Crystal record: TaNb3P4 (Pmmm)

TaNb3P4 was derived from TaNb3N4 (Pmmm; itself made from NbN by substitution) by replacing N by P.

How was it computed?
VASP relaxed the cell in PBEsol, with PBE PAW potentials (P, Nb_sv, Ta_pv), a 520 eV cutoff, Gaussian smearing of 0.1 eV. A copy was also relaxed with the machine-learned potential MACE-MPA-0 and rSCAN (VASP).

Computing times, on virtual CPUs of a shared server
Method | k-points | One run
PBEsol (VASP) | 11×7×5 | 61 s on 6 CPUs
rSCAN (VASP) | 11×7×5 | 3.1 min on 2 CPUs
MACE-MPA-0 | n/a | under 1 s on 1 CPU
One run is the wall time to compute the 8-atom cell from scratch, at fixed geometry with those k-points, plus any analysis of its bands, orbitals and charges, which differs between methods.

A machine-learned potential finds that this structure, once disturbed, distorts and gains at least 196 meV per atom. The density of states is a broadened average over interpolated bands, and can be 20% or more from the value at the Fermi level itself. The formation energy's elemental references include orthorhombic P.

Where are the atoms?
Orthorhombic, Pmmm (No. 47), with a = 3.533 Å, b = 5.029 Å, c = 7.122 Å
P 2q (0, 0, 0.248), 1h (1/2, 1/2, 1/2), 1f (1/2, 1/2, 0)
Nb 2r (0, 1/2, 0.257), 1d (1/2, 0, 1/2)
Ta 1b (1/2, 0, 0)

What does the calculation predict?
Property | PBEsol | MACE-MPA-0 | rSCAN
Formation energy (eV/atom) | −0.642 | −0.565 | n/a
Volume per atom (Å³) | 15.82 | 15.13 | 16.14
Density of states at E_F (states/eV per atom) | 0.69 | n/a | 0.68

It has no band gap in PBEsol, and the states at the Fermi level are mainly Nb d.

What is known of its stability?
At 0 K, MACE-MPA-0 finds it unstable, with imaginary vibration at the zone centre (down to 118i cm⁻¹).